Zn3Ge3P4F4 (Imm2)

This crystal was built from Zn3Ge3P4Cl4 (Imm2; itself made from In3S4 by substitution) by replacing Cl by F.

How was it computed?
PBE: plane-wave DFT (VASP), gave the structure
SevenNet-0: machine-learned potential, relaxed for itself

Computing times, on virtual CPUs of a shared server
Method | k-points | One run
PBE (VASP) | 5×5×5 | 5.6 min on 2 CPUs
SevenNet-0 | n/a | under 1 s on 1 CPU
One run is the wall time to compute the 14-atom cell from scratch, at fixed geometry with those k-points, plus any analysis of its bands, orbitals and charges, which differs between methods.

A machine-learned potential finds that this structure, once disturbed, distorts and gains at least 78 meV per atom. The formation energy's elemental references include orthorhombic P.

Where are the atoms?
data_Zn3Ge3P4F4
_symmetry_space_group_name_H-M 'Imm2'
_symmetry_Int_Tables_number 44
_cell_length_a 7.594
_cell_length_b 7.702
_cell_length_c 9.188
_cell_angle_alpha 90
_cell_angle_beta 90
_cell_angle_gamma 90
loop_
_atom_site_label
_atom_site_fract_x
_atom_site_fract_y
_atom_site_fract_z
P1 0.2714 0 0.642
P2 0.2099 0 0.1211
F1 0 0.3321 0.3955
F2 0 0.2989 0.8695
Zn1 0.5 0 0.2252
Zn2 0 0.2527 0.0895
Ge1 0.2882 0 0.8882
Ge2 0 0 0.5133

What does the calculation predict?
Formation energy (eV/atom): PBE gives −0.720, SevenNet-0 gives −0.817
Volume per atom (Å³): PBE gives 19.19, SevenNet-0 gives 18.55

It has no band gap in PBE.

What is known of its stability?
At 0 K, SevenNet-0 finds it unstable, with imaginary vibration at the zone centre (down to 30i cm⁻¹).